Relaxed structures: NaLuTi2O6

Hydrostatic pressure was applied to NaLuTi2O6. The atoms and the lattice relaxed at each pressure.

NaLuTi2O6 (Amm2), at 2.5 GPa, relaxed in PBE:
{"group": "Amm2", "cell": {"a": 7.683, "b": 5.413, "c": 5.581}, "sites": [["Lu", "2a", 0, 0, 0.9348], ["Na", "2b", 0.5, 0, 0.963], ["O", "2a", 0, 0, 0.5397], ["O", "2b", 0.5, 0, 0.5188], ["O", "8f", 0.2261, 0.2408, 0.7798], ["Ti", "4c", 0.2551, 0, 0.491]]}

NaLuTi2O6 (Amm2), at 5 GPa, relaxed in PBE:
{"group": "Amm2", "cell": {"a": 7.66, "b": 5.385, "c": 5.526}, "sites": [["Lu", "2a", 0, 0, 0.9393], ["Na", "2b", 0.5, 0, 0.9687], ["O", "2a", 0, 0, 0.5378], ["O", "2b", 0.5, 0, 0.5182], ["O", "8f", 0.226, 0.2409, 0.7774], ["Ti", "4c", 0.2553, 0, 0.4921]]}

NaLuTi2O6 (Amm2), at 7.5 GPa, relaxed in PBE:
{"group": "Amm2", "cell": {"a": 7.636, "b": 5.361, "c": 5.48}, "sites": [["Lu", "2a", 0, 0, 0.9432], ["Na", "2b", 0.5, 0, 0.9732], ["O", "2a", 0, 0, 0.5362], ["O", "2b", 0.5, 0, 0.5178], ["O", "8f", 0.2258, 0.2411, 0.7754], ["Ti", "4c", 0.2554, 0, 0.493]]}
